Relaxed structures: Ge2SbAsTe5

One point defect at a time was put into Ge2SbAsTe5: As-on-Ge antisite (site 2 of 2); Te vacancy (next to 3 Sb); Te vacancy (next to 3 As). The perfect cell has 36 atoms. Its lattice was held, and the atoms relaxed.

Ge2SbAsTe5 (P3m1), relaxed in rev-vdW-DF2 (VASP):
{"group": "P3m1", "cell": {"a": 4.212, "c": 16.897}, "sites": [["As", "1a", 0, 0, 0.8173], ["Ge", "1b", "1/3", "2/3", 0.4012], ["Ge", "1c", "2/3", "1/3", 0.6087], ["Sb", "1a", 0, 0, 0.1786], ["Te", "1a", 0, 0, 0.5037], ["Te", "1b", "1/3", "2/3", 0.0744], ["Te", "1b", "1/3", "2/3", 0.7082], ["Te", "1c", "2/3", "1/3", 0.3002], ["Te", "1c", "2/3", "1/3", 0.9076]]}

A neutral As-on-Ge antisite (site 2 of 2) in Ge2SbAsTe5 (P3m1), 36-atom cell, relaxed in rev-vdW-DF2 (VASP):
{"group": "P3m1", "cell": {"a": 8.424, "c": 16.897}, "sites": [["As", "1a", 0, 0, 0.1836], ["As", "1b", "1/3", "2/3", 0.3938], ["As", "3d", 0.5002, 0.0004, 0.1821], ["Ge", "1c", "2/3", "1/3", 0.603], ["Ge", "3d", 0.1667, 0.3335, 0.5978], ["Ge", "3d", 0.3329, 0.1664, 0.3904], ["Sb", "1a", 0, 0, 0.8217], ["Sb", "3d", 0.0003, 0.5001, 0.8217], ["Te", "1a", 0, 0, 0.4968], ["Te", "1b", "1/3", "2/3", 0.0902], ["Te", "1b", "1/3", "2/3", 0.7002], ["Te", "1c", "2/3", "1/3", 0.2919], ["Te", "1c", "2/3", "1/3", 0.9267], ["Te", "3d", 0.0012, 0.5006, 0.4949], ["Te", "3d", 0.167, 0.334, 0.926], ["Te", "3d", 0.1679, 0.3358, 0.2926], ["Te", "3d", 0.3335, 0.1668, 0.6991], ["Te", "3d", 0.335, 0.1675, 0.0928]]}

A neutral Te vacancy (next to 3 Sb) in Ge2SbAsTe5 (P3m1), 36-atom cell, relaxed in rev-vdW-DF2 (VASP):
{"group": "P3m1", "cell": {"a": 8.424, "c": 16.897}, "sites": [["As", "1b", "1/3", "2/3", 0.1755], ["As", "3d", 0.3309, 0.1654, 0.18], ["Ge", "1a", 0, 0, 0.5996], ["Ge", "1c", "2/3", "1/3", 0.3891], ["Ge", "3d", 0.1684, 0.3369, 0.39], ["Ge", "3d", 0.5033, 0.0065, 0.5984], ["Sb", "1b", "1/3", "2/3", 0.826], ["Sb", "3d", 0.3082, 0.1541, 0.823], ["Te", "1a", 0, 0, 0.2922], ["Te", "1b", "1/3", "2/3", 0.4986], ["Te", "1c", "2/3", "1/3", 0.0909], ["Te", "1c", "2/3", "1/3", 0.7101], ["Te", "3d", 0.0001, 0.5001, 0.2917], ["Te", "3d", 0.1636, 0.3271, 0.0888], ["Te", "3d", 0.1672, 0.3345, 0.7018], ["Te", "3d", 0.3336, 0.1668, 0.4986], ["Te", "3d", 0.5018, 0.0037, 0.9249]]}

A neutral Te vacancy (next to 3 As) in Ge2SbAsTe5 (P3m1), 36-atom cell, relaxed in rev-vdW-DF2 (VASP):
35
Lattice="8.4241 0 0 -4.212 7.2954 0 0 0 16.897" pbc="T T T"
Te 6.362 1.176 1.579
Te 0.054 4.841 1.579
Te 4.126 4.91 1.552
As 2.184 3.582 2.883
As -4.119 7.256 2.883
As -1.971 3.567 3.118
As 0.246 7.15 3.181
Te -0.057 2.462 4.91
Te 4.151 2.478 4.923
Te -2.179 6.105 4.923
Te 2.081 6.091 4.865
Ge 6.358 1.204 6.525
Ge 0.027 4.83 6.525
Ge 4.381 4.763 6.611
Ge 2.18 1.17 6.653
Te 4.135 0.041 8.385
Te 8.327 0.049 8.375
Te 2.013 3.703 8.375
Te 6.25 3.684 8.401
Ge 0.081 2.382 10.092
Ge 4.224 2.405 10.086
Ge -2.079 6.078 10.086
Ge 2.133 6.061 10.214
Te 2.036 1.253 11.848
Te 6.236 1.273 11.849
Te -0.093 4.902 11.849
Te 4.154 4.894 11.865
Sb 4.204 0.001 13.871
Sb 8.407 0.004 13.879
Sb 2.091 3.656 13.879
Sb 6.29 3.661 14.03
Te 2.029 6.121 15.648
Te -0.031 2.447 15.691
Te 4.097 2.441 15.693
Te -2.174 6.17 15.693
